Crystal record: MgSc7 (P-6m2)

This crystal was built from Sc (P63/mmc) by replacing 12.5% of the Sc by Mg in an ordered pattern.

VASP relaxed the cell in LDA, with PBE PAW potentials (Mg, Sc_sv), a 450 eV cutoff, Gaussian smearing of 0.1 eV. A copy was also relaxed with the machine-learned potential PET-MAD-S 1.6 and r2SCAN+rVV10 (VASP).

Computing times, on virtual CPUs of a shared server
Method | k-points | Work | Runs | Total CPU time
LDA (VASP) | 7×7×7 | 5 cells of 8 atoms, relaxed | 35 | 56 min
r2SCAN+rVV10 (VASP) | 7×7×7 | 5 cells of 8 atoms, relaxed | 19 | 4.4 h
PET-MAD-S 1.6 | n/a | 5 cells of 8 atoms, relaxed, some with phonons and elastic constants | 45 | under 20 s
This crystal was computed as one of a series. A total includes any relaxation, mostly from another method's geometry, and further runs for band edges, spin states, other properties or references, whose cells and meshes can differ.

In a related crystal, the density of states within 0.4 eV of E_F still moved on a denser k-mesh. The density of states is a broadened average over interpolated bands, and can be 20% or more from the value at the Fermi level itself.

Hexagonal, P-6m2 (No. 187), with a = 6.412 Å, c = 5.023 Å
Mg 1a (0, 0, 0)
Sc 3j (0.5024, 0.0048, 0), 3k (0.1684, 0.3368, 1/2), 1f (2/3, 1/3, 1/2)

Method | Formation energy (eV/atom) | Volume per atom (Å³) | Bulk modulus (GPa) | Density of states within 0.4 eV of E_F (states/eV per atom)
LDA | 0.027 | 22.35 | n/a | 1.66
PET-MAD-S 1.6 | 0.019 | 24.81 | 46 | n/a
r2SCAN+rVV10 | n/a | 24.52 | n/a | 1.67

It has no band gap in LDA, and the states at the Fermi level are mainly Sc d.

At 0 K, PET-MAD-S 1.6 finds no imaginary vibration in a supercell of 64 atoms. In LDA it is unstable against its elements.